Relaxed structures: WSSe

One point defect at a time was put into a sheet of WSSe: S vacancy; W-on-S antisite; W vacancy. The perfect cell has 36 atoms. Its lattice was held, and the atoms relaxed.

A neutral W-on-S antisite in a sheet of WSSe, 36-atom cell, spin-polarized, relaxed in PBEsol (GPAW):
36
Lattice="0 11.1086 0 -9.6204 -5.5543 0 0 0 16.2611" pbc="T T F"
W -8.017 -4.629 6.271
S -9.563 -1.903 6.517
S -6.471 -1.903 6.517
S -3.219 -1.859 6.5
S -8.017 0.94 6.5
S -4.81 0.926 6.492
S -1.53 0.901 6.517
S -3.194 3.696 6.5
S -9.605 3.778 6.517
S -6.429 3.778 6.517
S -4.883 6.456 6.517
S -1.603 6.48 6.492
W -4.828 -0.934 8.025
W -3.19 1.84 8.025
W -6.412 1.871 8.025
W -1.585 4.62 8.025
W -3.223 7.395 8.025
W -0.001 7.426 8.025
W -9.589 -3.721 8.108
W -6.445 -3.721 8.108
W -8.017 -0.907 8.05
W -1.619 -0.935 8.05
W -4.794 4.619 8.05
W -8.017 4.665 8.108
Se -3.236 -1.868 9.738
Se -4.81 0.926 9.72
Se -8.017 0.96 9.738
Se -3.177 3.686 9.738
Se -1.603 6.48 9.72
Se -9.616 -1.816 9.776
Se -6.418 -1.816 9.776
Se -1.632 0.904 9.776
Se -6.381 3.689 9.776
Se -4.782 6.459 9.776
Se -0.033 9.243 9.776
Se -8.017 -4.629 9.853
